Crystal record: Rh8CuNi (P4/mmm)

Rh8CuNi was modelled from Rh4Ni (I4/mmm) by making a 1 + 1 superlattice of Ni and Cu (001) planes.

How was it computed?
The geometry is from r2SCAN (VASP, 500 eV cutoff) under symmetry constraints. Values from the machine-learned potential MACE-MPA-0 follow a separate relaxation.

Computing times, on virtual CPUs of a shared Intel Xeon server
Method | k-points | One run
r2SCAN (VASP) | 11×11×2 | 3.7 min on 8 CPUs
LAK (VASP) | 11×11×2 | 14 min on 2 CPUs
TM (VASP) | 11×11×2 | 4.9 min on 6 CPUs
MACE-MPA-0 | n/a | under 1 s on 1 CPU
One run is the wall time to compute the 10-atom cell from scratch, at fixed geometry with those k-points, plus any analysis of its bands, orbitals and charges, which differs between methods.

The properties listed below are for a state with no moment on Ni. The density of states is a broadened average over interpolated bands, and can be 20% or more from the value at the Fermi level itself.

Where are the atoms?
The crystal is tetragonal (P4/mmm). Its primitive cell in fractional coordinates:
a, b, c = 2.688, 2.688, 18.379 Å; α, β, γ = 90°, 90°, 90°
Cu 0 0 0
Ni 0.5 0.5 0.5
Rh 0 0 0.1998
Rh 0.5 0.5 0.6964
Rh 0.5 0.5 0.3036
Rh 0 0 0.8002
Rh 0 0 0.4069
Rh 0.5 0.5 0.9016
Rh 0.5 0.5 0.0984
Rh 0 0 0.5931

What is known of its stability?
At 0 K, MACE-MPA-0 finds no imaginary vibration at the zone centre. In r2SCAN it is unstable against its elements.

What does the calculation predict?
Formation energy (eV/atom): r2SCAN gives 0.038, MACE-MPA-0 gives 0.030
Volume per atom (Å³): r2SCAN gives 13.28, MACE-MPA-0 gives 13.68
Bulk modulus (GPa): MACE-MPA-0 gives 240
Density of states within 0.4 eV of E_F (states/eV per atom): r2SCAN gives 1.36

It has no band gap in r2SCAN, and the states at the Fermi level are mainly Rh d.